Computed properties of Ga3In2Bi5 (I-4m2)

Ga3In2Bi5 was derived from Ga3Al2Sb5 (I-4m2; itself made from GaSb by substitution) by replacing Sb by Bi, then replacing Al by In.

How was it computed?
Our DFT code relaxed the cell in r2SCAN, with our DFT code's soft PAW datasets, plane waves to 500 eV, Gaussian smearing of 0.1 eV. A copy was also relaxed with PBEsol (our DFT code) and the machine-learned potential PET-OMAD-S.

Computing times, on virtual CPUs of a shared AMD EPYC server
Method | k-points | One run
r2SCAN (our DFT code) | 7×7×7 | 2.7 min on 1 CPU
PBEsol (our DFT code) | 7×7×7 | 1.8 min on 1 CPU
r2SCAN+SOC (our DFT code) | 7×7×7 | 1.9 min on 6 CPUs
HSE06 (our DFT code) | 7×7×7 | 87 s on 16 CPUs
PET-OMAD-S | n/a | under 1 s on 1 CPU
One run is the wall time to compute the 10-atom cell from scratch, at fixed geometry with those k-points, plus any analysis of its bands, orbitals and charges, which differs between methods.

The density of states is a broadened average over interpolated bands, and can be 20% or more from the value at the Fermi level itself.

Where are the atoms?
data_Ga3In2Bi5
_symmetry_space_group_name_H-M 'I-4m2'
_symmetry_Int_Tables_number 119
_cell_length_a 4.607
_cell_length_b 4.607
_cell_length_c 32.618
_cell_angle_alpha 90
_cell_angle_beta 90
_cell_angle_gamma 90
loop_
_atom_site_label
_atom_site_fract_x
_atom_site_fract_y
_atom_site_fract_z
In1 0 0 0.3987
Ga1 0 0 0
Ga2 0 0 0.2025
Bi1 0 0.5 0.0473
Bi2 0.5 0 0.1553
Bi3 0 0.5 0.25

What does the calculation predict?
Property | Method and value
Formation energy (eV/atom) | r2SCAN gives −0.032, PBEsol gives 0.066, PET-OMAD-S gives 0.063
Volume per atom (Å³) | r2SCAN gives 34.62, PBEsol gives 34.17, PET-OMAD-S gives 34.10
Bulk modulus (GPa) | PBEsol gives 39, PET-OMAD-S gives 37
Density of states at E_F (states/eV per atom) | r2SCAN gives 0.08, PBEsol gives 0.13
Shear modulus (GPa) | PBEsol gives 16, PET-OMAD-S gives 15

It has no band gap in r2SCAN. It has none in HSE06 either. VdW-DF2 in the program VASP disagrees on the volume per atom, giving 40.01 Å³.

What is known of its stability?
At 0 K, r2SCAN finds no imaginary vibration at the zone centre.